Monoclinic Be2ZnCdS4 from first principles

Be2ZnCdS4 was modelled from BeZnSe2 (Pna21) by replacing 50% of the Zn by Cd in an ordered pattern, then replacing Se by S.

HSE06: hybrid DFT (our DFT code), gave the structure
r2SCAN: meta-GGA DFT (our DFT code), relaxed for itself
SevenNet-0: machine-learned potential, relaxed for itself

Computing times, on virtual CPUs of a shared Intel Xeon server
Method | k-points | One run
HSE06 (our DFT code) | 3×2×3 | 2 min on 1 CPU
r2SCAN (our DFT code) | 4×3×4 | 83 s on 1 CPU
SCAN (VASP) | 4×3×4 | not given
TASK (GPAW) | 4×3×4 | not given
HSEsol (our DFT code) | 3×2×3 | 1.8 min on 1 CPU
SevenNet-0 | n/a | under 1 s on 1 CPU
One run is the wall time to compute the 16-atom cell from scratch, at fixed geometry with those k-points, plus any analysis of its bands, orbitals and charges, which differs between methods. Semilocal runs correct the energies, forces and stresses of HSE06 (our DFT code) and HSEsol (our DFT code) for a coarse k-mesh, and a single run's time leaves them out.

The formation energy's elemental references include the S8 molecule. The HSE06 k-mesh is coarse, which can put its gap about 0.05 eV off.

The crystal is monoclinic (Pc). Its primitive cell in POSCAR format:
Be2ZnCdS4
1.0
6.351 0 0
0 7.4541 -0.0043
0 -0.0036 6.0714
Be Cd Zn S
4 2 2 8
Direct
0.0684 0.6255 0.0014
0.9214 0.3742 0.5018
0.4316 0.1255 0.5014
0.5786 0.8742 0.0018
0.0889 0.1233 0.9991
0.4111 0.6233 0.4991
0.9102 0.8771 0.5011
0.5898 0.3771 0.0011
0.0429 0.6083 0.6526
0.9267 0.4039 0.1534
0.4571 0.1083 0.1526
0.5733 0.9039 0.6534
0.1046 0.1418 0.5849
0.8924 0.8461 0.1155
0.3954 0.6418 0.0849
0.6076 0.3461 0.6155

At 0 K, HSE06 finds no imaginary vibration at the zone centre.

Property | Method and value
Band gap (eV) | HSE06 gives 4.08, r2SCAN gives 3.51
Formation energy (eV/atom) | HSE06 gives −1.006, r2SCAN gives −1.047, SevenNet-0 gives −0.871
Volume per atom (Å³) | HSE06 gives 17.96, r2SCAN gives 17.95, SevenNet-0 gives 18.24
Bulk modulus (GPa) | SevenNet-0 gives 69
Harmonic-mean electron mass (m_e) | r2SCAN gives 0.311
Harmonic-mean hole mass (m_e) | r2SCAN gives 0.58

In HSE06 the gap is direct. TASK in the program GPAW disagrees on the harmonic-mean electron mass, giving 0.410 m_e.